Relaxed structures: HfTeSe2S2

In HfTeSe2S2, every Hf atom was replaced by Ti or Zr. Each began in the structure of HfTeSe2S2, and the atoms and the lattice relaxed within its symmetry.

HfTeSe2S2 (P-1), relaxed in LDA (SIESTA):
{"group": "P-1", "cell": {"a": 6.858, "b": 6.927, "c": 7.441, "alpha": 104.83, "beta": 106.53, "gamma": 113.06}, "sites": [["Hf", "1a", 0, 0, 0], ["Hf", "1b", 0, 0, 0.5], ["S", "2i", 0.0317, 0.2718, 0.8221], ["S", "2i", 0.4448, 0.19, 0.1624], ["Se", "2i", 0.0139, 0.2903, 0.3232], ["Se", "2i", 0.4645, 0.1727, 0.6618], ["Te", "1e", 0.5, 0.5, 0], ["Te", "1h", 0.5, 0.5, 0.5]]}

TiTeSe2S2 (P-1), relaxed in rVV10 (our DFT code):
{"group": "P-1", "cell": {"a": 6.967, "b": 7.067, "c": 7.431, "alpha": 104.47, "beta": 106.26, "gamma": 114.35}, "sites": [["S", "2i", 0.0312, 0.2591, 0.8185], ["S", "2i", 0.432, 0.1883, 0.1591], ["Se", "2i", 0.0127, 0.2783, 0.3201], ["Se", "2i", 0.4517, 0.1704, 0.658], ["Te", "1e", 0.5, 0.5, 0], ["Te", "1h", 0.5, 0.5, 0.5], ["Ti", "1a", 0, 0, 0], ["Ti", "1b", 0, 0, 0.5]]}

TiTeSe2S2 (P-1), relaxed in LDA (SIESTA):
{"group": "P-1", "cell": {"a": 6.715, "b": 6.829, "c": 7.24, "alpha": 104.55, "beta": 106.51, "gamma": 113.29}, "sites": [["S", "2i", 0.0255, 0.2611, 0.8172], ["S", "2i", 0.4347, 0.1799, 0.1577], ["Se", "2i", 0.0075, 0.2815, 0.319], ["Se", "2i", 0.4561, 0.1637, 0.658], ["Te", "1e", 0.5, 0.5, 0], ["Te", "1h", 0.5, 0.5, 0.5], ["Ti", "1a", 0, 0, 0], ["Ti", "1b", 0, 0, 0.5]]}

ZrTeSe2S2 (P-1), relaxed in rVV10 (our DFT code):
{"group": "P-1", "cell": {"a": 7.109, "b": 7.152, "c": 7.68, "alpha": 104.78, "beta": 106.47, "gamma": 113.67}, "sites": [["S", "2i", 0.0394, 0.2739, 0.8245], ["S", "2i", 0.4458, 0.2003, 0.1653], ["Se", "2i", 0.0204, 0.292, 0.3252], ["Se", "2i", 0.4646, 0.1809, 0.6641], ["Te", "1e", 0.5, 0.5, 0], ["Te", "1h", 0.5, 0.5, 0.5], ["Zr", "1a", 0, 0, 0], ["Zr", "1b", 0, 0, 0.5]]}

ZrTeSe2S2 (P-1), relaxed in LDA (SIESTA):
{"group": "P-1", "cell": {"a": 6.863, "b": 6.912, "c": 7.491, "alpha": 104.93, "beta": 106.66, "gamma": 112.73}, "sites": [["S", "2i", 0.0339, 0.2766, 0.8238], ["S", "2i", 0.4491, 0.1926, 0.1641], ["Se", "2i", 0.0155, 0.2943, 0.3243], ["Se", "2i", 0.4681, 0.1742, 0.6635], ["Te", "1e", 0.5, 0.5, 0], ["Te", "1h", 0.5, 0.5, 0.5], ["Zr", "1a", 0, 0, 0], ["Zr", "1b", 0, 0, 0.5]]}

TiTeSe2S2 (P-1), held on the lattice of HfTeSe2S2, relaxed in r2SCAN+D3(BJ) (our DFT code):
{"group": "P-1", "cell": {"a": 7.123, "b": 7.179, "c": 7.52, "alpha": 104.4, "beta": 106.12, "gamma": 115.35}, "sites": [["S", "2i", 0.0404, 0.2548, 0.8197], ["S", "2i", 0.4253, 0.1977, 0.16], ["Se", "2i", 0.0243, 0.2734, 0.3223], ["Se", "2i", 0.4426, 0.1804, 0.6577], ["Te", "1e", 0.5, 0.5, 0], ["Te", "1h", 0.5, 0.5, 0.5], ["Ti", "1a", 0, 0, 0], ["Ti", "1b", 0, 0, 0.5]]}

TiTeSe2S2 (P-1), held on the lattice of HfTeSe2S2, relaxed in rVV10 (our DFT code):
{"group": "P-1", "cell": {"a": 7.114, "b": 7.167, "c": 7.64, "alpha": 104.65, "beta": 106.4, "gamma": 114.03}, "sites": [["S", "2i", 0.0356, 0.2546, 0.8181], ["S", "2i", 0.4255, 0.1917, 0.1588], ["Se", "2i", 0.018, 0.2754, 0.3212], ["Se", "2i", 0.4447, 0.1728, 0.6564], ["Te", "1e", 0.5, 0.5, 0], ["Te", "1h", 0.5, 0.5, 0.5], ["Ti", "1a", 0, 0, 0], ["Ti", "1b", 0, 0, 0.5]]}

TiTeSe2S2 (P-1), held on the lattice of HfTeSe2S2, relaxed in LDA (SIESTA):
{"group": "P-1", "cell": {"a": 6.858, "b": 6.924, "c": 7.442, "alpha": 104.81, "beta": 106.56, "gamma": 113.04}, "sites": [["S", "2i", 0.0305, 0.2566, 0.8173], ["S", "2i", 0.4282, 0.1838, 0.1573], ["Se", "2i", 0.0133, 0.2785, 0.3206], ["Se", "2i", 0.4486, 0.166, 0.6557], ["Te", "1e", 0.5, 0.5, 0], ["Te", "1h", 0.5, 0.5, 0.5], ["Ti", "1a", 0, 0, 0], ["Ti", "1b", 0, 0, 0.5]]}
